ZrPtIn5 (P4/mmm)

This crystal was built from ZrPdIn5 (P4/mmm) by replacing Pd by Pt.

Our DFT code relaxed the cell in r2SCAN, with our DFT code's soft PAW datasets, plane waves to 500 eV, Gaussian smearing of 0.1 eV. A copy was also relaxed with PBEsol (our DFT code).

Computing times, on virtual CPUs of a shared AMD EPYC server
Method | k-points | One run
r2SCAN (our DFT code) | 8×8×5 | 36 s on 1 CPU
PBEsol (our DFT code) | 8×8×5 | 22 s on 1 CPU
mBEEF (VASP) | 8×8×5 | not given
r2SCAN+SOC (our DFT code) | 8×8×5 | 91 s on 4 CPUs
HSE06 (our DFT code) | 7×7×4 | 46 s on 4 CPUs
HSE03 (our DFT code) | 7×7×4 | 43 s on 4 CPUs
One run is the wall time to compute the 7-atom cell from scratch, at fixed geometry with those k-points, plus any analysis of its bands, orbitals and charges, which differs between methods.

The resistivity is only the part that phonons cause in a perfect, ordered crystal, by the Boltzmann equation with harmonic phonons and no thermal expansion. In tests, half of 74 compounds measured 1.1 to 2 times r2SCAN's value, or 1.2 to 2.1 times PBEsol's, in part from their defects. A quarter measured more, carbides often several times as much, and a few about a third less than was computed. Spin-orbit coupling is left out, and can matter with Pt: in tests with Ta, W, Re, Ir and Pt, leaving it out put the resistivity 4 to 36% low. The mean over directions is the inverse of the mean conductivity, and is near a polycrystal's value.

The crystal is tetragonal (P4/mmm). Its primitive cell in POSCAR format:
ZrPtIn5
1.0
4.6274 0 0
0 4.6274 0
0 0 7.2541
Zr Pt In
1 1 5
Direct
0 0 0
0 0 0.5
0.5 0.5 0
0 0.5 0.2899
0 0.5 0.7101
0.5 0 0.2899
0.5 0 0.7101

At 0 K, r2SCAN finds no imaginary vibration in a supercell of 126 atoms.

Property | r2SCAN | PBEsol
Formation energy (eV/atom) | −0.366 | −0.303
Volume per atom (Å³) | 22.19 | 21.73
Resistivity from phonons at 300 K (mean over directions), in μΩ cm | 52.7 | 51.1
Bulk modulus (GPa) | n/a | 92

It has no band gap in r2SCAN, and the states at the Fermi level are mainly In p and Zr d. It has none in HSE06 or HSE03 either.